Relaxed structures: Co2B

Biaxial strain was applied to Co2B in the (001) plane. Positive strain is tensile. The atoms and the rest of the lattice relaxed, so that the only stress is the imposed one.

Co2B (I4/mcm), -1.5% biaxial strain in the (001) plane, spin-polarized, relaxed in PBE (VASP):
{"group": "I4/mcm", "cell": {"a": 4.874, "c": 4.325}, "sites": [["B", "4a", 0, 0, 0.25], ["Co", "8h", 0.1697, 0.3303, 0.5]]}

Co2B (I4/mcm), +1.5% biaxial strain in the (001) plane, spin-polarized, relaxed in PBE (VASP):
{"group": "I4/mcm", "cell": {"a": 5.023, "c": 4.184}, "sites": [["B", "4a", 0, 0, 0.25], ["Co", "8h", 0.1665, 0.3335, 0.5]]}

Co2B (I4/mcm), +3% biaxial strain in the (001) plane, spin-polarized, relaxed in PBE (VASP):
{"group": "I4/mcm", "cell": {"a": 5.097, "c": 4.109}, "sites": [["B", "4a", 0, 0, 0.25], ["Co", "8h", 0.1644, 0.3356, 0]]}

Co2B (I4/mcm), +3% biaxial strain in the (001) plane, other dimensions held, spin-polarized, relaxed in PBE (VASP):
{"group": "I4/mcm", "cell": {"a": 5.097, "c": 4.254}, "sites": [["B", "4a", 0, 0, 0.25], ["Co", "8h", 0.168, 0.332, 0.5]]}
